Relaxed structures: ZnSiPAs

In ZnSiPAs, every As atom was replaced by Sb or Bi. Each began in the structure of ZnSiPAs, and the atoms and the lattice relaxed within its symmetry.

ZnSiPSb (I212121), relaxed in mBEEF (VASP):
{"group": "I2_12_12_1", "cell": {"a": 5.664, "b": 5.752, "c": 11.272}, "sites": [["P", "4b", 0.25, 0.4748, 0], ["Sb", "4a", 0.2472, 0, 0.25], ["Si", "4c", 0, 0.25, 0.1112], ["Zn", "4c", 0, 0.25, 0.6095]]}

ZnSiPBi (I212121), relaxed in PBEsol (our DFT code):
{"group": "I2_12_12_1", "cell": {"a": 5.607, "b": 5.834, "c": 11.606}, "sites": [["Bi", "4a", 0.2305, 0, 0.75], ["P", "4b", 0.25, 0.4735, 0], ["Si", "4c", 0, 0.25, 0.1122], ["Zn", "4c", 0, 0.25, 0.5931]]}

ZnSiPBi (I212121), relaxed in r2SCAN (our DFT code):
{"group": "I2_12_12_1", "cell": {"a": 5.664, "b": 5.858, "c": 11.612}, "sites": [["Bi", "4a", 0.2356, 0, 0.75], ["P", "4b", 0.25, 0.473, 0], ["Si", "4c", 0, 0.25, 0.1114], ["Zn", "4c", 0, 0.25, 0.5957]]}

ZnSiPSb (I212121), held on the lattice of ZnSiPAs, relaxed in HSE06 (our DFT code):
{"group": "I2_12_12_1", "cell": {"a": 5.491, "b": 5.536, "c": 10.703}, "sites": [["P", "4b", 0.25, 0.4767, 0], ["Sb", "4a", 0.2468, 0, 0.75], ["Si", "4c", 0, 0.25, 0.1131], ["Zn", "4c", 0, 0.25, 0.6025]]}

ZnSiPSb (I212121), held on the lattice of ZnSiPAs, relaxed in PBEsol (our DFT code):
{"group": "I2_12_12_1", "cell": {"a": 5.444, "b": 5.485, "c": 10.687}, "sites": [["P", "4b", 0.25, 0.4802, 0], ["Sb", "4a", 0.241, 0, 0.75], ["Si", "4c", 0, 0.25, 0.1137], ["Zn", "4c", 0, 0.25, 0.6008]]}

ZnSiPSb (I212121), held on the lattice of ZnSiPAs, relaxed in r2SCAN (our DFT code):
{"group": "I2_12_12_1", "cell": {"a": 5.468, "b": 5.507, "c": 10.703}, "sites": [["P", "4b", 0.25, 0.4796, 0], ["Sb", "4a", 0.2445, 0, 0.75], ["Si", "4c", 0, 0.25, 0.113], ["Zn", "4c", 0, 0.25, 0.6024]]}

ZnSiPSb (I212121), held on the lattice of ZnSiPAs, relaxed in mBEEF (VASP):
{"group": "I2_12_12_1", "cell": {"a": 5.467, "b": 5.5, "c": 10.704}, "sites": [["P", "4b", 0.25, 0.4791, 0], ["Sb", "4a", 0.2447, 0, 0.75], ["Si", "4c", 0, 0.25, 0.1123], ["Zn", "4c", 0, 0.25, 0.6046]]}
